Relaxed structures: GaP

In GaP, one P atom in 16 was replaced by O, S or Sb. All runs used one cell of 32 atoms, in which the atoms and the lattice relaxed.

O substituting for P in GaP (F-43m), 1 in 16, relaxed in PBE (VASP):
{"group": "I-43m", "cell": {"a": 10.93}, "sites": [["Ga", "8c", 0.1143, 0.1143, 0.1143], ["Ga", "24g", 0.1251, 0.3733, 0.3733], ["O", "2a", 0, 0, 0], ["P", "6b", 0, 0, 0.5], ["P", "24g", 0.0003, 0.2466, 0.7534]]}

Sb substituting for P in GaP (F-43m), 1 in 16, relaxed in PBE (VASP):
{"group": "I-43m", "cell": {"a": 11.096}, "sites": [["Ga", "8c", 0.1349, 0.1349, 0.1349], ["Ga", "24g", 0.1234, 0.1234, 0.6247], ["P", "6b", 0, 0, 0.5], ["P", "24g", 0.0002, 0.2528, 0.2528], ["Sb", "2a", 0, 0, 0]]}
